Tetragonal Na2CuNbS4 from first principles

Na2CuNbS4 was modelled from Ag2CuSbS4 (I-42m) by replacing Ag by Na, then replacing Sb by Nb.

How was it computed?
We optimised the atoms and lattice with plane-wave HSE06 in our DFT code, keeping the symmetry. We then ran G0W0@HSE06 (VASP) on the result. For comparison we relaxed it with r2SCAN (our DFT code).

Computing times, on virtual CPUs of a shared AMD EPYC server
Method | k-points | One run
HSE06 (our DFT code) | 5×5×5 | 79 s on 2 CPUs
r2SCAN (our DFT code) | 5×5×5 | 41 s on 1 CPU
mBJ (VASP) | 5×5×5 | not given
TASK (GPAW) | 5×5×5 | not given
HSEsol (our DFT code) | 3×3×3 | 59 s on 1 CPU
G0W0@HSE06 (VASP) | 2×2×2 | not given
evGW0@r2SCAN (VASP) | 2×2×2 | not given
One run is the wall time to compute the 8-atom cell from scratch, at fixed geometry with those k-points, plus any analysis of its bands, orbitals and charges, which differs between methods. Semilocal runs correct the energies, forces and stresses of HSEsol (our DFT code) for a coarse k-mesh, and a single run's time leaves them out.

The G0W0@HSE06 gap is rough, as its basis and k-mesh aren't fully converged. The formation energy's elemental references include the S8 molecule.

Where are the atoms?
The crystal is tetragonal (I-42m). Its primitive cell in POSCAR format:
Na2CuNbS4
1.0
0 -5.5316 0
-5.5316 0 0
2.7658 -2.7658 -6.3699
S Cu Na Nb
4 1 2 1
Direct
0.3577 0.6423 0.8003
0.1581 0.3577 0.1997
0.8419 0.1581 0.8003
0.6423 0.8419 0.1997
0 0 0
0.25 0.25 0.5
0.75 0.75 0.5
0.5 0.5 0

What is known of its stability?
At 0 K, HSE06 finds no imaginary vibration at the zone centre, though PBEsol in our DFT code finds almost no stiffness against one strain.

What does the calculation predict?
Property | Method and value
Band gap (eV) | HSE06 gives 1.84, G0W0@HSE06 gives 2.13, r2SCAN gives 0.96
Formation energy (eV/atom) | HSE06 gives −0.981, r2SCAN gives −1.047
Volume per atom (Å³) | HSE06 gives 24.36, r2SCAN gives 23.92
Harmonic-mean hole mass (m_e) | r2SCAN gives 1.70
Highest TO phonon at Γ (cm⁻¹) | HSE06 gives 421, r2SCAN gives 412

In HSE06 the gap is indirect. The self-consistent evGW0@r2SCAN in the program VASP gives a band gap of 1.89 eV. mBJ in the program VASP disagrees on the harmonic-mean hole mass, giving 2.36 m_e.